Computed properties of Nb4Ag3AuIn4 (Imm2)

This crystal was modelled from NbAuAl (P63/mmc) by replacing Al by In, then replacing 75% of the Au by Ag in an ordered pattern.

The geometry is from r2SCAN (our DFT code, 500 eV cutoff) under symmetry constraints. Values from the hybrid HSE06 (our DFT code), PBEsol (our DFT code) and the machine-learned potential PET-OMat-S follow a separate relaxation.

Computing times, on virtual CPUs of a shared AMD EPYC server
Method | k-points | One run
r2SCAN (our DFT code) | 8×8×8 | 3.6 min on 2 CPUs
r2SCAN (VASP) | 8×8×8 | not given
PBEsol (our DFT code) | 8×8×8 | 3.8 min on 1 CPU
HSE06 (our DFT code) | 8×8×8 | 3.8 min on 16 CPUs
PET-OMat-S | n/a | under 1 s on 1 CPU
One run is the wall time to compute the 12-atom cell from scratch, at fixed geometry with those k-points, plus any analysis of its bands, orbitals and charges, which differs between methods.

HSE06 tends to make a metal's bands too wide and its moments too large, so a GGA is often nearer to measurement. The density of states is a broadened average over interpolated bands, and can be 20% or more from the value at the Fermi level itself.

Property | Method and value
Formation energy (eV/atom) | r2SCAN gives 0.122, HSE06 gives 0.137, PBEsol gives 0.119, PET-OMat-S gives 0.144
Volume per atom (Å³) | r2SCAN gives 18.83, HSE06 gives 18.80, PBEsol gives 18.36, PET-OMat-S gives 19.27
Bulk modulus (GPa) | PET-OMat-S gives 104
Density of states within 0.4 eV of E_F (states/eV per atom) | r2SCAN gives 0.84, HSE06 gives 0.58, PBEsol gives 0.93

It has no band gap in r2SCAN, and the states at the Fermi level are mainly Nb d. It has none in HSE06 either.

At 0 K, PET-OMat-S finds no imaginary vibration in a supercell of 24 atoms. In r2SCAN it is unstable against its elements.

{"space_group": "Imm2 (No. 44)", "abc_angstrom": [4.662, 11.997, 8.082], "angles": [90, 90, 90], "sites": [["In", "2a", 0, 0, 0.3361], ["In", "2b", 0, 0.5, 0.3306], ["In", "4d", 0, 0.25, 0.6666], ["Nb", "4d", 0, 0.372, 0.9985], ["Nb", "4d", 0, 0.126, 0.0015], ["Ag", "4d", 0, 0.2512, 0.3334], ["Au", "2b", 0.5, 0, 0.1656], ["Ag", "2a", 0, 0, 0.6675]]}